Relaxed structures: HfZr2NiSi4

Biaxial strain was applied to HfZr2NiSi4 in the (010) plane. Positive strain is tensile. Indices refer to the conventional cell of the ordered crystal (Pm). The atoms and the rest of the lattice relaxed, so that the only stress is the imposed one.

HfZr2NiSi4 (Pm), -0.75% biaxial strain in the (010) plane, relaxed in r2SCAN (VASP):
{"group": "Pm", "cell": {"a": 5.05, "b": 3.771, "c": 7.018, "beta": 99.38}, "sites": [["Hf", "1b", 0.3886, 0.5, 0.2917], ["Ni", "1b", 0.0442, 0.5, 0.9322], ["Si", "1a", 0.2073, 0, 0.5324], ["Si", "1a", 0.294, 0, 0.9842], ["Si", "1b", 0.5767, 0.5, 0.9341], ["Si", "1b", 0.9134, 0.5, 0.466], ["Zr", "1a", 0.7231, 0, 0.6841], ["Zr", "1a", 0.8526, 0, 0.1752]]}

HfZr2NiSi4 (Pm), -0.75% biaxial strain in the (010) plane, relaxed in PBEsol (VASP):
{"group": "Pm", "cell": {"a": 5.06, "b": 3.805, "c": 6.759, "beta": 100.32}, "sites": [["Hf", "1b", 0.3871, 0.5, 0.2942], ["Ni", "1b", 0.0418, 0.5, 0.9181], ["Si", "1a", 0.2129, 0, 0.5418], ["Si", "1a", 0.2876, 0, 0.9769], ["Si", "1b", 0.5751, 0.5, 0.9328], ["Si", "1b", 0.9182, 0.5, 0.4726], ["Zr", "1a", 0.7264, 0, 0.6859], ["Zr", "1a", 0.8509, 0, 0.1778]]}

HfZr2NiSi4 (Pm), -1.5% biaxial strain in the (010) plane, relaxed in r2SCAN (VASP):
{"group": "Pm", "cell": {"a": 5.012, "b": 3.795, "c": 6.965, "beta": 99.38}, "sites": [["Hf", "1b", 0.3874, 0.5, 0.2916], ["Ni", "1b", 0.0451, 0.5, 0.9283], ["Si", "1a", 0.208, 0, 0.5334], ["Si", "1a", 0.2929, 0, 0.9814], ["Si", "1b", 0.5762, 0.5, 0.9351], ["Si", "1b", 0.914, 0.5, 0.468], ["Zr", "1a", 0.7241, 0, 0.6857], ["Zr", "1a", 0.8524, 0, 0.1765]]}

HfZr2NiSi4 (Pm), -1.5% biaxial strain in the (010) plane, relaxed in PBEsol (VASP):
{"group": "Pm", "cell": {"a": 5.021, "b": 3.831, "c": 6.708, "beta": 100.32}, "sites": [["Hf", "1b", 0.3861, 0.5, 0.2942], ["Ni", "1b", 0.0428, 0.5, 0.9152], ["Si", "1a", 0.2134, 0, 0.5423], ["Si", "1a", 0.287, 0, 0.9749], ["Si", "1b", 0.5744, 0.5, 0.933], ["Si", "1b", 0.9189, 0.5, 0.4744], ["Zr", "1a", 0.7275, 0, 0.6871], ["Zr", "1a", 0.85, 0, 0.1789]]}

HfZr2NiSi4 (Pm), -2.25% biaxial strain in the (010) plane, relaxed in r2SCAN (VASP):
{"group": "Pm", "cell": {"a": 4.973, "b": 3.82, "c": 6.912, "beta": 99.38}, "sites": [["Hf", "1b", 0.3862, 0.5, 0.2915], ["Ni", "1b", 0.0459, 0.5, 0.9253], ["Si", "1a", 0.2088, 0, 0.5342], ["Si", "1a", 0.2918, 0, 0.9784], ["Si", "1b", 0.5755, 0.5, 0.9358], ["Si", "1b", 0.9147, 0.5, 0.4699], ["Zr", "1a", 0.7252, 0, 0.6872], ["Zr", "1a", 0.8519, 0, 0.1777]]}

HfZr2NiSi4 (Pm), -2.25% biaxial strain in the (010) plane, relaxed in PBEsol (VASP):
{"group": "Pm", "cell": {"a": 4.983, "b": 3.86, "c": 6.657, "beta": 100.32}, "sites": [["Hf", "1b", 0.3852, 0.5, 0.2943], ["Ni", "1b", 0.0437, 0.5, 0.9124], ["Si", "1a", 0.214, 0, 0.5427], ["Si", "1a", 0.2865, 0, 0.973], ["Si", "1b", 0.5736, 0.5, 0.9329], ["Si", "1b", 0.9196, 0.5, 0.4764], ["Zr", "1a", 0.7287, 0, 0.6883], ["Zr", "1a", 0.8488, 0, 0.18]]}

HfZr2NiSi4 (Pm), -2.25% biaxial strain in the (010) plane, other dimensions held, relaxed in r2SCAN (VASP):
{"group": "Pm", "cell": {"a": 4.973, "b": 3.747, "c": 6.912, "beta": 99.38}, "sites": [["Hf", "1b", 0.3876, 0.5, 0.2923], ["Ni", "1b", 0.044, 0.5, 0.9251], ["Si", "1a", 0.2089, 0, 0.5358], ["Si", "1a", 0.2931, 0, 0.98], ["Si", "1b", 0.5754, 0.5, 0.9348], ["Si", "1b", 0.9145, 0.5, 0.4689], ["Zr", "1a", 0.7236, 0, 0.686], ["Zr", "1a", 0.8529, 0, 0.1773]]}

HfZr2NiSi4 (Pm), -2.25% biaxial strain in the (010) plane, other dimensions held, relaxed in PBEsol (VASP):
{"group": "Pm", "cell": {"a": 4.983, "b": 3.779, "c": 6.657, "beta": 100.32}, "sites": [["Hf", "1b", 0.3866, 0.5, 0.295], ["Ni", "1b", 0.0422, 0.5, 0.9129], ["Si", "1a", 0.2137, 0, 0.5444], ["Si", "1a", 0.288, 0, 0.975], ["Si", "1b", 0.5733, 0.5, 0.9321], ["Si", "1b", 0.9191, 0.5, 0.4747], ["Zr", "1a", 0.7266, 0, 0.6868], ["Zr", "1a", 0.8505, 0, 0.1791]]}
